Relaxed structures: Ge2SSe

Sheets with different numbers of (001) layers were taken from layered Ge2SSe, stacked as in the bulk. Indices refer to the conventional cell of the ordered crystal (P21/m). Each sheet stands free in vacuum, and its atoms and in-plane lattice relaxed.

A sheet of Ge2SSe (P21/m), 1 layer, relaxed in rVV10:
4
Lattice="3.8811 0 0 0 4.3778 0 0 0 15.7427" pbc="T T F"
Ge 0.97 3.807 6.605
S 2.911 2.166 6.733
Ge 2.911 1.757 9.131
Se 0.97 4.34 9.137

A sheet of Ge2SSe (P21/m), 2 layers, relaxed in rVV10:
8
Lattice="3.8526 0 0 0 4.4366 0 0 0 21.4168" pbc="T T F"
Ge 0.963 3.894 6.552
S 2.889 2.269 6.775
Se 0.963 0.033 9.074
Ge 2.889 1.811 9.189
Ge 0.963 2.773 12.228
Se 2.889 0.114 12.343
S 0.963 2.314 14.642
Ge 2.889 0.689 14.864

A sheet of Ge2SSe (P21/m), 4 layers, relaxed in rVV10:
16
Lattice="3.8435 0 0 0 4.4575 0 0 0 32.3774" pbc="T T F"
Ge 0.961 3.928 6.535
S 2.883 2.303 6.765
Se 0.961 0.056 9.056
Ge 2.883 1.835 9.181
Ge 0.961 2.852 12.172
Se 2.883 0.154 12.347
S 0.961 2.371 14.601
Ge 2.883 0.773 14.901
Ge 0.961 3.98 17.477
S 2.883 2.382 17.776
Se 0.961 0.141 20.03
Ge 2.883 1.901 20.205
Ge 0.961 2.918 23.197
Se 2.883 0.24 23.321
S 0.961 2.45 25.612
Ge 2.883 0.825 25.842
